Computed properties of Zr4As3O (Cmmm)

Zr4As3O was modelled from Zr4N3O (Cmmm) by replacing N by As.

r2SCAN: meta-GGA DFT (VASP), gave the structure
HSE06: hybrid DFT (VASP), at the r2SCAN geometry
PBEsol: plane-wave DFT (VASP), relaxed for itself
SevenNet-l3i5: machine-learned potential, relaxed for itself

Computing times, on virtual CPUs of a shared Intel Xeon server
Method | k-points | One run
r2SCAN (VASP) | 7×7×11 | not given
r2SCAN (GPAW) | 7×7×11 | 11 min on 8 CPUs
PBEsol (VASP) | 7×7×11 | not given
r2SCAN+rVV10 (VASP) | 7×7×11 | not given
HSE06 (VASP) | 6×6×10 | not given
SevenNet-l3i5 | n/a | under 1 s on 1 CPU
One run is the wall time to compute the 8-atom cell from scratch, at fixed geometry with those k-points, plus any analysis of its bands, orbitals and charges, which differs between methods. HSE06 (VASP) takes its exact exchange from every second k-point along each axis.

A machine-learned potential finds that this structure, once disturbed, distorts and gains at least 35 meV per atom. HSE06 tends to make a metal's bands too wide and its moments too large, so a GGA is often nearer to measurement. The density of states is a broadened average over interpolated bands, and can be 20% or more from the value at the Fermi level itself.

Orthorhombic, Cmmm (No. 65), with a = 7.411 Å, b = 10.607 Å, c = 3.743 Å
As 2d (0, 0, 1/2), 4e (1/4, 1/4, 0)
O 2c (0, 1/2, 1/2)
Zr 4g (0.283, 0, 0), 4j (0, 0.2831, 1/2)

Method | Formation energy (eV/atom) | Volume per atom (Å³) | Bulk modulus (GPa) | Density of states at E_F (states/eV per atom)
r2SCAN | −1.433 | 18.39 | n/a | 0.47
HSE06 | n/a | n/a | n/a | 0.38
PBEsol | −1.346 | 17.88 | n/a | 0.47
SevenNet-l3i5 | −1.325 | 18.91 | 123 | n/a

It has no band gap in r2SCAN, and the states at the Fermi level are mainly Zr d. It has none in HSE06 either.

At 0 K, SevenNet-l3i5 finds it unstable, with imaginary vibration in a supercell of 64 atoms (down to 40i cm⁻¹).